Relaxed structures: Ti4N2PSb

In Ti4N2PSb, one P atom in 4 was replaced by C, O or Se. All runs used one cell of 32 atoms, in which the atoms and the lattice relaxed.

Ti4N2PSb (P-6m2), relaxed in r2SCAN+rVV10:
{"group": "P-6m2", "cell": {"a": 3.192, "c": 11.97}, "sites": [["N", "2i", "2/3", "1/3", 0.2667], ["P", "1d", "1/3", "2/3", 0.5], ["Sb", "1a", 0, 0, 0], ["Ti", "2g", 0, 0, 0.3589], ["Ti", "2h", "1/3", "2/3", 0.1804]]}

C substituting for P in Ti4N2PSb (P-6m2), 1 in 4, relaxed in r2SCAN:
{"group": "P-6m2", "cell": {"a": 6.367, "c": 11.893}, "sites": [["C", "1b", 0, 0, 0.5], ["N", "2i", "2/3", "1/3", 0.2736], ["N", "6n", 0.1651, 0.3301, 0.2708], ["P", "3k", 0.0058, 0.5029, 0.5], ["Sb", "1c", "1/3", "2/3", 0], ["Sb", "3j", 0.3347, 0.1673, 0], ["Ti", "2g", 0, 0, 0.1816], ["Ti", "2h", "1/3", "2/3", 0.3593], ["Ti", "6n", 0.3145, 0.1572, 0.3697], ["Ti", "6n", 0.5014, 0.0028, 0.1839]]}

C substituting for P in Ti4N2PSb (P-6m2), 1 in 4, relaxed in PBEsol:
{"group": "P-6m2", "cell": {"a": 6.287, "c": 11.898}, "sites": [["C", "1b", 0, 0, 0.5], ["N", "2i", "2/3", "1/3", 0.2746], ["N", "6n", 0.1652, 0.3304, 0.2707], ["P", "3k", 0.006, 0.503, 0.5], ["Sb", "1c", "1/3", "2/3", 0], ["Sb", "3j", 0.3345, 0.1672, 0], ["Ti", "2g", 0, 0, 0.1821], ["Ti", "2h", "1/3", "2/3", 0.359], ["Ti", "6n", 0.316, 0.158, 0.3692], ["Ti", "6n", 0.5016, 0.0031, 0.1842]]}

C substituting for P in Ti4N2PSb (P-6m2), 1 in 4, relaxed in r2SCAN+rVV10:
{"group": "P-6m2", "cell": {"a": 6.351, "c": 11.866}, "sites": [["C", "1b", 0, 0, 0.5], ["N", "2i", "2/3", "1/3", 0.2736], ["N", "6n", 0.1651, 0.3302, 0.2705], ["P", "3k", 0.0059, 0.5029, 0.5], ["Sb", "1c", "1/3", "2/3", 0], ["Sb", "3j", 0.3347, 0.1674, 0], ["Ti", "2g", 0, 0, 0.1811], ["Ti", "2h", "1/3", "2/3", 0.3591], ["Ti", "6n", 0.3148, 0.1574, 0.3695], ["Ti", "6n", 0.5014, 0.0028, 0.1834]]}

O substituting for P in Ti4N2PSb (P-6m2), 1 in 4, relaxed in r2SCAN:
{"group": "P3m1", "cell": {"a": 6.384, "c": 11.925}, "sites": [["N", "1c", "2/3", "1/3", 0.2698], ["N", "1c", "2/3", "1/3", 0.7277], ["N", "3d", 0.1662, 0.3325, 0.2701], ["N", "3d", 0.1666, 0.3332, 0.7316], ["O", "1a", 0, 0, 0.5373], ["P", "3d", 0.0003, 0.5001, 0.4997], ["Sb", "1b", "1/3", "2/3", 0.9999], ["Sb", "3d", 0.3335, 0.1668, 0.0003], ["Ti", "1a", 0, 0, 0.1861], ["Ti", "1a", 0, 0, 0.8206], ["Ti", "1b", "1/3", "2/3", 0.3595], ["Ti", "1b", "1/3", "2/3", 0.6395], ["Ti", "3d", 0.3156, 0.1578, 0.6365], ["Ti", "3d", 0.3405, 0.1702, 0.3591], ["Ti", "3d", 0.5002, 0.0004, 0.1825], ["Ti", "3d", 0.5016, 0.0033, 0.8164]]}

O substituting for P in Ti4N2PSb (P-6m2), 1 in 4, relaxed in PBEsol:
{"group": "P3m1", "cell": {"a": 6.303, "c": 11.915}, "sites": [["N", "1c", "2/3", "1/3", 0.2711], ["N", "1c", "2/3", "1/3", 0.7268], ["N", "3d", 0.1663, 0.3326, 0.2702], ["N", "3d", 0.1667, 0.3334, 0.7314], ["O", "1a", 0, 0, 0.5338], ["P", "3d", 0.0005, 0.5002, 0.4998], ["Sb", "1b", "1/3", "2/3", 0.0003], ["Sb", "3d", 0.3334, 0.1667, 0.0003], ["Ti", "1a", 0, 0, 0.1858], ["Ti", "1a", 0, 0, 0.8198], ["Ti", "1b", "1/3", "2/3", 0.3597], ["Ti", "1b", "1/3", "2/3", 0.6399], ["Ti", "3d", 0.3166, 0.1583, 0.6361], ["Ti", "3d", 0.3377, 0.1689, 0.3604], ["Ti", "3d", 0.5004, 0.0007, 0.1829], ["Ti", "3d", 0.5017, 0.0034, 0.8162]]}

O substituting for P in Ti4N2PSb (P-6m2), 1 in 4, relaxed in r2SCAN+rVV10:
{"group": "P3m1", "cell": {"a": 6.365, "c": 11.891}, "sites": [["N", "1c", "2/3", "1/3", 0.2702], ["N", "1c", "2/3", "1/3", 0.7275], ["N", "3d", 0.1662, 0.3324, 0.27], ["N", "3d", 0.1666, 0.3332, 0.7317], ["O", "1a", 0, 0, 0.5352], ["P", "3d", 0.0006, 0.5003, 0.4998], ["Sb", "1b", "1/3", "2/3", 0.9999], ["Sb", "3d", 0.3335, 0.1668, 0.0004], ["Ti", "1a", 0, 0, 0.1853], ["Ti", "1a", 0, 0, 0.8208], ["Ti", "1b", "1/3", "2/3", 0.3595], ["Ti", "1b", "1/3", "2/3", 0.6397], ["Ti", "3d", 0.3159, 0.158, 0.6363], ["Ti", "3d", 0.3391, 0.1696, 0.3597], ["Ti", "3d", 0.5003, 0.0006, 0.1822], ["Ti", "3d", 0.5017, 0.0033, 0.817]]}

Se substituting for P in Ti4N2PSb (P-6m2), 1 in 4, relaxed in r2SCAN:
{"group": "P-6m2", "cell": {"a": 6.438, "c": 11.965}, "sites": [["N", "2i", "2/3", "1/3", 0.2643], ["N", "6n", 0.1672, 0.3344, 0.2662], ["P", "3k", 0.5016, 0.0033, 0.5], ["Sb", "1c", "1/3", "2/3", 0], ["Sb", "3j", 0.3328, 0.1664, 0], ["Se", "1b", 0, 0, 0.5], ["Ti", "2g", 0, 0, 0.1811], ["Ti", "2h", "1/3", "2/3", 0.3593], ["Ti", "6n", 0.0007, 0.5003, 0.1803], ["Ti", "6n", 0.3407, 0.1703, 0.3553]]}

Se substituting for P in Ti4N2PSb (P-6m2), 1 in 4, relaxed in PBEsol:
{"group": "P-6m2", "cell": {"a": 6.346, "c": 12.002}, "sites": [["N", "2i", "2/3", "1/3", 0.2648], ["N", "6n", 0.1673, 0.3346, 0.2666], ["P", "3k", 0.5017, 0.0034, 0.5], ["Sb", "1c", "1/3", "2/3", 0], ["Sb", "3j", 0.3328, 0.1664, 0], ["Se", "1b", 0, 0, 0.5], ["Ti", "2g", 0, 0, 0.1819], ["Ti", "2h", "1/3", "2/3", 0.3593], ["Ti", "6n", 0.0008, 0.5004, 0.1811], ["Ti", "6n", 0.3395, 0.1697, 0.3555]]}

Se substituting for P in Ti4N2PSb (P-6m2), 1 in 4, relaxed in r2SCAN+rVV10:
{"group": "P-6m2", "cell": {"a": 6.42, "c": 11.938}, "sites": [["N", "2i", "2/3", "1/3", 0.2641], ["N", "6n", 0.1672, 0.3343, 0.266], ["P", "3k", 0.5016, 0.0032, 0.5], ["Sb", "1c", "1/3", "2/3", 0], ["Sb", "3j", 0.3329, 0.1664, 0], ["Se", "1b", 0, 0, 0.5], ["Ti", "2g", 0, 0, 0.1805], ["Ti", "2h", "1/3", "2/3", 0.3592], ["Ti", "6n", 0.0007, 0.5003, 0.1797], ["Ti", "6n", 0.3405, 0.1702, 0.3553]]}
